Trigonal ZnSnTe3 from first principles

ZnSnTe3 was derived from HgSnTe3 (R3m; itself made from Sb2Te3 by substitution) by replacing Hg by Zn.

How was it computed?
We optimised the atoms and lattice with plane-wave PBEsol in VASP, keeping the symmetry. For comparison we relaxed it with the machine-learned potential PET-MAD-S 1.6.

Computing times, on virtual CPUs of a shared server
Method | k-points | One run
PBEsol (VASP) | 10×10×10 | 2.5 min on 1 CPU
PET-MAD-S 1.6 | n/a | 1.5 s on 1 CPU
One run is the wall time to compute the 5-atom cell from scratch, at fixed geometry with those k-points, plus any analysis of its bands, orbitals and charges, which differs between methods.

A machine-learned potential finds that this structure, once disturbed, distorts and gains at least 57 meV per atom. The density of states is a broadened average over interpolated bands, and can be 20% or more from the value at the Fermi level itself.

Where are the atoms?
Trigonal, R3m (No. 160, hexagonal axes), with a = 4.189 Å, c = 26.925 Å
Sn 3a (0, 0, 0.6017)
Te 3a (0, 0, 0.7825), 3a (0, 0, 0.2053), 3a (0, 0, 0.0061)
Zn 3a (0, 0, 0.4045)

What is known of its stability?
At 0 K, PET-MAD-S 1.6 finds no imaginary vibration in a supercell of 80 atoms.

What does the calculation predict?
Formation energy (eV/atom): PBEsol gives −0.156, PET-MAD-S 1.6 gives −0.207
Volume per atom (Å³): PBEsol gives 27.28, PET-MAD-S 1.6 gives 32.92
Bulk modulus (GPa): PET-MAD-S 1.6 gives 19
Density of states at E_F (states/eV per atom): PBEsol gives 0.45

It has no band gap in PBEsol, and the states at the Fermi level are mainly Te p.